Na2ZnGe (F-43m)

This crystal was built from Li2ZnGe (F-43m) by replacing Li by Na.

Method
VASP relaxed the cell in PBEsol, with PBE PAW potentials (Na_pv, Zn, Ge_d), a 520 eV cutoff, Gaussian smearing of 0.1 eV. A copy was also relaxed with the machine-learned potential PET-OMat-S.

Computing times, on virtual CPUs of a shared Intel Xeon server
Method | k-points | One run
PBEsol (VASP) | 11×11×11 | 38 s on 1 CPU
PET-OMat-S | n/a | under 1 s on 1 CPU
One run is the wall time to compute the 4-atom cell from scratch, at fixed geometry with those k-points, plus any analysis of its bands, orbitals and charges, which differs between methods.

A machine-learned potential finds that this structure, once disturbed, distorts and gains at least 82 meV per atom. The density of states is a broadened average over interpolated bands, and can be 20% or more from the value at the Fermi level itself.

Properties
Property | Method and value
Formation energy (eV/atom) | PBEsol gives −0.014, PET-OMat-S gives −0.030
Volume per atom (Å³) | PBEsol gives 18.96, PET-OMat-S gives 19.85
Bulk modulus (GPa) | PBEsol gives 35
Density of states at E_F (states/eV per atom) | PBEsol gives 0.07
Shear modulus (GPa) | PBEsol gives 5
Highest phonon at Γ (cm⁻¹) | PBEsol gives 214, PET-OMat-S gives 201

It has no band gap in PBEsol.

Experiment
A sample of this composition has been made, with a cell that fits Cmcm (Cheviré et al., 2007).

Stability
At 0 K, PBEsol finds no imaginary vibration at the zone centre, though PET-OMat-S finds almost no stiffness against one strain.

Structure
The crystal is cubic (F-43m). Its primitive cell in extended XYZ format, in Å:
4
Lattice="0 3.3595 3.3595 3.3595 0 3.3595 3.3595 3.3595 0" pbc="T T T"
Na 1.68 1.68 1.68
Na 0 0 0
Zn 5.039 5.039 5.039
Ge 3.36 3.36 3.36